Orthorhombic Mn5Fe from first principles

This crystal was derived from Mn5Co (Amm2) by replacing Co by Ni, then replacing Ni by Fe.

How was it computed?
We optimised the atoms and lattice with plane-wave r2SCAN in VASP, keeping the symmetry. We then ran RPA@r2SCAN (VASP) on the result. For comparison we relaxed it with PBEsol (VASP).

Computing times, on virtual CPUs of a shared Intel Xeon server
Method | k-points | One run
r2SCAN (VASP) | 14×9×14 | not given
r2SCAN (GPAW) | 14×9×14 | 15 min on 8 CPUs
PBEsol (VASP) | 14×9×14 | not given
r2SCAN-L (VASP) | 14×9×14 | not given
LAK (VASP) | 14×9×14 | not given
RPA@r2SCAN (VASP) | n/a | not given
One run is the wall time to compute the 6-atom cell from scratch, at fixed geometry with those k-points, plus any analysis of its bands, orbitals and charges, which differs between methods. The RPA's time for a cell covers about twenty starts of its program, on the primitive cell and several k-meshes, which count as one run.

The properties listed below are for a state with no moment on Fe or Mn. The formation energy's elemental references include antiferromagnetic fcc Mn. The RPA's numerical error is about 5 meV per atom in a crystal with a clear gap and 15 in one without, or at times three times that, so it doesn't resolve smaller differences. Its formation energies count from magnetic elements whose own energies can be 0.1 to 0.2 eV per atom off. The density of states is a broadened average over interpolated bands, and can be 20% or more from the value at the Fermi level itself. A review of the runs doubts the density of states, as the average over energy may be far from the value at the Fermi level itself, and can even change the other way.

Where are the atoms?
The crystal is orthorhombic (Amm2). Its primitive cell in POSCAR format:
Mn5Fe
1.0
-2.4534 0 0
0 0 3.946
1.2267 6.3925 0
Mn Fe
5 1
Direct
0.0003 0 0.0006
0.6683 0 0.3366
0.3347 0 0.6694
0.8887 0.5 0.7773
0.5583 0.5 0.1166
0.2227 0.5 0.4454

What does the calculation predict?
Property | Method and value
Formation energy (eV/atom) | r2SCAN gives 0.530, PBEsol gives −0.047, RPA@r2SCAN gives 0.040
Volume per atom (Å³) | r2SCAN gives 10.31, PBEsol gives 10.21
Density of states at E_F (states/eV per atom) | r2SCAN gives 1.19, PBEsol gives 1.23

It has no band gap in r2SCAN, and the states at the Fermi level are mainly Mn d. The force field MEAM disagrees on the volume per atom, giving 12.33 Å³.

What is known of its stability?
At 0 K, the machine-learned potential SevenNet-0 finds no imaginary vibration in a supercell of 48 atoms. In r2SCAN it is unstable against its elements.